Ti3Mo3Ge5 (Cm)

This crystal was derived from Ti3Mo3C5 (Cm; itself made from Nb6C5 by substitution) by replacing C by Ge.

Quantum ESPRESSO relaxed the cell in PBE, with PseudoDojo 0.4.1 norm-conserving PBE pseudopotentials, cutoffs of 80 Ry for the orbitals and 320 Ry for the density, and Gaussian smearing of 0.1 eV. That geometry also served for rSCAN (GPAW). A copy was also relaxed with the machine-learned potential PET-OMAD-S and LDA (VASP).

Computing times, on virtual CPUs of a shared server
Method | k-points | One run
PBE (Quantum ESPRESSO) | 6×6×5 | 5.9 min on 16 CPUs
LDA (VASP) | 6×6×5 | not given
rSCAN (GPAW) | 6×6×5 | not given
PET-OMAD-S | n/a | under 1 s on 1 CPU
One run is the wall time to compute the 11-atom cell from scratch, at fixed geometry with those k-points, plus any analysis of its bands, orbitals and charges, which differs between methods.

The density of states is a broadened average over interpolated bands, and can be 20% or more from the value at the Fermi level itself.

The crystal is monoclinic (Cm). Its primitive cell in extended XYZ format, in Å:
11
Lattice="3.0287 -5.3188 0.0712 3.0287 5.3188 0.0712 -1.9069 0 6.2487" pbc="T T T"
Ge 1.719 0 3.193
Ge 1.22 -2.059 6.282
Ge 1.22 2.059 6.282
Ge 2.213 -4.059 3.149
Ge 2.213 4.059 3.149
Ti 0.142 0 5.265
Ti 2.983 1.96 4.419
Ti 2.983 -1.96 4.419
Mo 3.545 0 1.566
Mo 1.342 2.181 1.838
Mo 1.342 -2.181 1.838

At 0 K, PET-OMAD-S finds it unstable against strain. In PBE it is unstable against its elements.

Property | Method and value
Formation energy (eV/atom) | PBE gives 0.026, PET-OMAD-S gives −0.039, LDA gives −0.009
Volume per atom (Å³) | PBE gives 18.43, PET-OMAD-S gives 17.45, LDA gives 17.37
Density of states within 0.4 eV of E_F (states/eV per atom) | PBE gives 0.82, rSCAN gives 0.75, LDA gives 0.78

It has no band gap in PBE, and the states at the Fermi level are mainly Ti d and Mo d. Local-orbital AM05 in the program SIESTA has no result, as its relaxation didn't settle in 14 steps.